LiPdVO4 (Imma)

The starting structure is that of LiCuVO4 (Imma), with Cu replaced by Pd.

VASP relaxed the atoms and the lattice in PBE+U, with PBE PAW potentials (Li_sv, O, V_pv, Pd), a 520 eV cutoff, Gaussian smearing of 0.05 eV, U = 3.25 eV on V d and 6×6×6 k-points along the computed cell's own vectors. r2SCAN was run once at that geometry, with no U, from the same starting spins. The spins are collinear and spin–orbit coupling is left out, so no moment has an orbital part. An atom's moment is the part within a sphere round it, so the atoms' moments needn't add up to the cell's.

Computing times, on virtual CPUs of a shared Intel Xeon server
Method | k-points | Work | Runs | Total CPU time
PBE+U (VASP) | 6×6×6 | 1 cell of 14 atoms, relaxed | 6 | 5.1 h
r2SCAN (VASP) | 6×6×6 | 1 cell of 14 atoms, fixed geometry | 1 | 58 min
A total includes any relaxation, mostly from another method's geometry, and further runs for band edges, spin states, other properties or references, whose cells and meshes can differ.

The atoms moved far, or the cell changed much in shape, as it relaxed. So its bonds may not be those of the starting structure. The PBE+U formation energy is against the pure elements, each relaxed by the same method but with no U on V. It includes the fitted corrections of Wang et al. (2021) that the Materials Project uses: −0.687 eV for each O and −1.700 eV for each V. In a test on known compounds, such values lay typically 0.05 eV per atom from measured enthalpies, and over 0.18 in one case of ten. It doesn't show whether the crystal is stable against other compounds.

Net spin moment of the 14-atom cell: PBE+U gives 0.00 μB, r2SCAN gives 0.02 μB
Formation energy: PBE+U gives −1.888 eV/atom
Volume: PBE+U gives 13.79 Å³ per atom

In PBE+U the state given has no atom with a moment of 0.1 μB or more, and a gap at the computed k-points. Its spins started with sizes of 3 μB on V. The crystal was first relaxed from a start with parallel spins, and two other patterns of signs were then tried at that geometry. Both ended with much the same moments as the first. An order that wasn't tried may lie lower. The relaxation kept the symmetry of the atoms and their starting spins. Any distortions of under 0.02 Å were then averaged out.

The crystal is orthorhombic (Imma). Its 14-atom cell in fractional coordinates:
a, b, c = 7.289, 7.289, 7.289 Å; α, β, γ = 134.79°, 134.47°, 66.1°
Li 0 0 0.5
Li 0 0.5 0
O 0.7067 0.194 0.9873
O 0.2933 0.2806 0.4873
O 0.2933 0.806 0.0127
O 0.7067 0.7194 0.5127
O 0.2914 0.2913 0.0001
O 0.7086 0.7087 0.9999
O 0.2088 0.7087 0.5001
O 0.7912 0.2913 0.4999
V 0.6178 0.3678 0.25
V 0.3822 0.6322 0.75
Pd 0 0 0
Pd 0.5 0 0.5

Spin moments in μB, in the same order of atoms:
PBE+U: 0.00 0.00 0.00 0.00 0.00 0.00 0.00 0.00 0.00 0.00 0.00 0.00 0.00 0.00
r2SCAN: 0.00 0.00 0.00 0.00 0.00 0.00 0.00 0.00 0.00 0.00 0.00 0.00 0.00 0.00